Tetragonal Ir5Pt3 from first principles

Ir5Pt3 was built from Ir5Rh3 (P4/mmm) by replacing Rh by Pt.

The geometry is from r2SCAN (500 eV cutoff) under symmetry constraints. Values from the hybrid HSE06, PBEsol and the machine-learned potential SevenNet-l3i5 follow a separate relaxation.

Computing times, on virtual CPUs of a shared Intel Xeon server
Method | k-points | One run
r2SCAN | 13×13×2 | 78 s on 1 CPU
PBEsol | 13×13×2 | 59 s on 1 CPU
r2SCAN+rVV10 | 13×13×2 | 44 s on 1 CPU
HSE06 | 11×11×2 | 42 s on 6 CPUs
HISS | 11×11×2 | 46 s on 6 CPUs
SevenNet-l3i5 | n/a | under 1 s on 1 CPU
One run is the wall time to compute the 8-atom cell from scratch, at fixed geometry with those k-points, plus any analysis of its bands, orbitals and charges, which differs between methods.

HSE06 tends to make a metal's bands too wide and its moments too large, so a GGA is often nearer to measurement. The density of states is a broadened average over interpolated bands, and can be 20% or more from the value at the Fermi level itself.

The crystal is tetragonal (P4/mmm). Its primitive cell in fractional coordinates:
a, b, c = 2.741, 2.741, 15.573 Å; α, β, γ = 90°, 90°, 90°
Pt 0 0 0
Pt 0.5 0.5 0.3741
Pt 0.5 0.5 0.6259
Ir 0 0 0.5
Ir 0 0 0.2463
Ir 0 0 0.7537
Ir 0.5 0.5 0.1293
Ir 0.5 0.5 0.8707

At 0 K, r2SCAN finds no imaginary vibration at the zone centre. In r2SCAN it is unstable against its elements.

Property | r2SCAN | HSE06 | PBEsol | SevenNet-l3i5
Formation energy (eV/atom) | 0.077 | 0.085 | 0.070 | 0.028
Volume per atom (Å³) | 14.62 | 14.43 | 14.43 | 15.03
Bulk modulus (GPa) | n/a | n/a | 343 | 301
Density of states at E_F (states/eV per atom) | 1.22 | 0.97 | 1.25 | n/a
Shear modulus (GPa) | n/a | n/a | 160 | 83
Debye temperature from elasticity (K) | n/a | n/a | 366 | 269
Highest phonon at Γ (cm⁻¹) | 196 | 204 | 201 | 175

It has no band gap in r2SCAN, and the states at the Fermi level are mainly Ir d and Pt d. It has none in HSE06 or HISS either.